Relaxed structures: K2UO4

In K2UO4, one U atom in 5 was replaced by V, Np or Pu. All runs used one cell of 35 atoms, in which the atoms and the lattice relaxed.

K2UO4 (I4/mmm), relaxed in PBEsol:
{"group": "I4/mmm", "cell": {"a": 4.318, "c": 13.172}, "sites": [["K", "4e", 0, 0, 0.3489], ["O", "4c", 0, 0.5, 0], ["O", "4e", 0, 0, 0.1466], ["U", "2a", 0, 0, 0]]}

K2UO4 (I4/mmm), relaxed in r2SCAN0:
{"group": "I4/mmm", "cell": {"a": 4.334, "c": 13.031}, "sites": [["K", "4e", 0, 0, 0.3506], ["O", "4c", 0, 0.5, 0], ["O", "4e", 0, 0, 0.1448], ["U", "2a", 0, 0, 0]]}

Np substituting for U in K2UO4 (I4/mmm), 1 in 5, spin-polarized, relaxed in PBEsol:
{"group": "I4/m", "cell": {"a": 9.641, "c": 13.158}, "sites": [["K", "4e", 0, 0, 0.3488], ["K", "16i", 0.0995, 0.2991, 0.1507], ["Np", "2a", 0, 0, 0], ["O", "4c", 0, 0.5, 0], ["O", "4e", 0, 0, 0.145], ["O", "8h", 0.0996, 0.7998, 0.5], ["O", "8h", 0.0997, 0.8009, 0], ["O", "16i", 0.1007, 0.2998, 0.3533], ["U", "8h", 0.1007, 0.3001, 0.5]]}

Pu substituting for U in K2UO4 (I4/mmm), 1 in 5, spin-polarized, relaxed in PBEsol:
{"group": "I4/m", "cell": {"a": 9.639, "c": 13.141}, "sites": [["K", "4e", 0, 0, 0.3493], ["K", "16i", 0.1001, 0.3006, 0.1504], ["O", "4c", 0, 0.5, 0], ["O", "4e", 0, 0, 0.1429], ["O", "8h", 0.0991, 0.7997, 0.5], ["O", "8h", 0.1002, 0.8005, 0], ["O", "16i", 0.1004, 0.2992, 0.3529], ["Pu", "2a", 0, 0, 0], ["U", "8h", 0.1012, 0.3001, 0.5]]}

Pu substituting for U in K2UO4 (I4/mmm), 1 in 5, spin-polarized, relaxed in r2SCAN0:
{"group": "I4/m", "cell": {"a": 9.679, "c": 12.993}, "sites": [["K", "4e", 0, 0, 0.351], ["K", "16i", 0.0999, 0.3005, 0.1485], ["O", "4c", 0, 0.5, 0], ["O", "4e", 0, 0, 0.1405], ["O", "8h", 0.0989, 0.7999, 0.5], ["O", "8h", 0.1005, 0.8002, 0], ["O", "16i", 0.1005, 0.2993, 0.3546], ["Pu", "2a", 0, 0, 0], ["U", "8h", 0.1011, 0.3001, 0.5]]}
